Relaxed structures: CdSe

Superlattices of CdSe and CdS were built with (0001) interfaces. Each has n planes of Se and then n of S, and n was varied. Each stands free: its atoms and lattice relaxed, so the two kinds of layer share one in-plane lattice. The two pure crystals are given unstrained, in the same structure.

CdSe (P63mc), relaxed in PBEsol+D3(BJ) (GPAW):
{"group": "P6_3mc", "cell": {"a": 4.249, "c": 6.945}, "sites": [["Cd", "2b", "1/3", "2/3", 0.0008], ["Se", "2b", "1/3", "2/3", 0.376]]}

Cd2SeS (P3m1), 1 + 1 superlattice, relaxed in HSE06 (VASP):
{"group": "P3m1", "cell": {"a": 4.257, "c": 6.942}, "sites": [["Cd", "1b", "1/3", "2/3", 0.0107], ["Cd", "1c", "2/3", "1/3", 0.4901], ["S", "1b", "1/3", "2/3", 0.3786], ["Se", "1c", "2/3", "1/3", 0.8742]]}

Cd2SeS (P3m1), 1 + 1 superlattice, relaxed in PBEsol (VASP):
{"group": "P3m1", "cell": {"a": 4.216, "c": 6.884}, "sites": [["Cd", "1b", "1/3", "2/3", 0.0117], ["Cd", "1c", "2/3", "1/3", 0.4897], ["S", "1b", "1/3", "2/3", 0.3788], ["Se", "1c", "2/3", "1/3", 0.8735]]}

Cd2SeS (P3m1), 1 + 1 superlattice, relaxed in PBEsol+D3(BJ) (GPAW):
{"group": "P3m1", "cell": {"a": 4.16, "c": 6.802}, "sites": [["Cd", "1b", "1/3", "2/3", 0.0122], ["Cd", "1c", "2/3", "1/3", 0.4895], ["S", "1b", "1/3", "2/3", 0.379], ["Se", "1c", "2/3", "1/3", 0.8729]]}

Cd2SeS (P3m1), 2 + 2 superlattice, relaxed in HSE06 (VASP):
{"group": "P3m1", "cell": {"a": 4.259, "c": 13.88}, "sites": [["Cd", "1b", "1/3", "2/3", 0.0103], ["Cd", "1b", "1/3", "2/3", 0.49], ["Cd", "1c", "2/3", "1/3", 0.2501], ["Cd", "1c", "2/3", "1/3", 0.7503], ["S", "1b", "1/3", "2/3", 0.1943], ["S", "1c", "2/3", "1/3", 0.4344], ["Se", "1b", "1/3", "2/3", 0.6823], ["Se", "1c", "2/3", "1/3", 0.942]]}

Cd2SeS (P3m1), 2 + 2 superlattice, relaxed in PBEsol (VASP):
{"group": "P3m1", "cell": {"a": 4.217, "c": 13.762}, "sites": [["Cd", "1b", "1/3", "2/3", 0.0109], ["Cd", "1b", "1/3", "2/3", 0.4896], ["Cd", "1c", "2/3", "1/3", 0.2501], ["Cd", "1c", "2/3", "1/3", 0.7505], ["S", "1b", "1/3", "2/3", 0.1946], ["S", "1c", "2/3", "1/3", 0.4343], ["Se", "1b", "1/3", "2/3", 0.6817], ["Se", "1c", "2/3", "1/3", 0.9419]]}

Cd2SeS (P3m1), 3 + 3 superlattice, relaxed in HSE06 (VASP):
{"group": "P3m1", "cell": {"a": 4.258, "c": 20.82}, "sites": [["Cd", "1b", "1/3", "2/3", 0.0102], ["Cd", "1b", "1/3", "2/3", 0.3301], ["Cd", "1b", "1/3", "2/3", 0.6636], ["Cd", "1c", "2/3", "1/3", 0.17], ["Cd", "1c", "2/3", "1/3", 0.49], ["Cd", "1c", "2/3", "1/3", 0.8368], ["S", "1b", "1/3", "2/3", 0.1328], ["S", "1b", "1/3", "2/3", 0.4529], ["S", "1c", "2/3", "1/3", 0.2929], ["Se", "1b", "1/3", "2/3", 0.7914], ["Se", "1c", "2/3", "1/3", 0.6182], ["Se", "1c", "2/3", "1/3", 0.9647]]}

Cd2SeS (P3m1), 3 + 3 superlattice, relaxed in PBEsol (VASP):
{"group": "P3m1", "cell": {"a": 4.217, "c": 20.644}, "sites": [["Cd", "1b", "1/3", "2/3", 0.0107], ["Cd", "1b", "1/3", "2/3", 0.3299], ["Cd", "1b", "1/3", "2/3", 0.6635], ["Cd", "1c", "2/3", "1/3", 0.1702], ["Cd", "1c", "2/3", "1/3", 0.4896], ["Cd", "1c", "2/3", "1/3", 0.8371], ["S", "1b", "1/3", "2/3", 0.1332], ["S", "1b", "1/3", "2/3", 0.4527], ["S", "1c", "2/3", "1/3", 0.293], ["Se", "1b", "1/3", "2/3", 0.7912], ["Se", "1c", "2/3", "1/3", 0.6177], ["Se", "1c", "2/3", "1/3", 0.9647]]}

CdS (P63mc), relaxed in PBEsol+D3(BJ) (GPAW):
{"group": "P6_3mc", "cell": {"a": 4.078, "c": 6.641}, "sites": [["Cd", "2b", "1/3", "2/3", 0.0003], ["S", "2b", "1/3", "2/3", 0.3765]]}
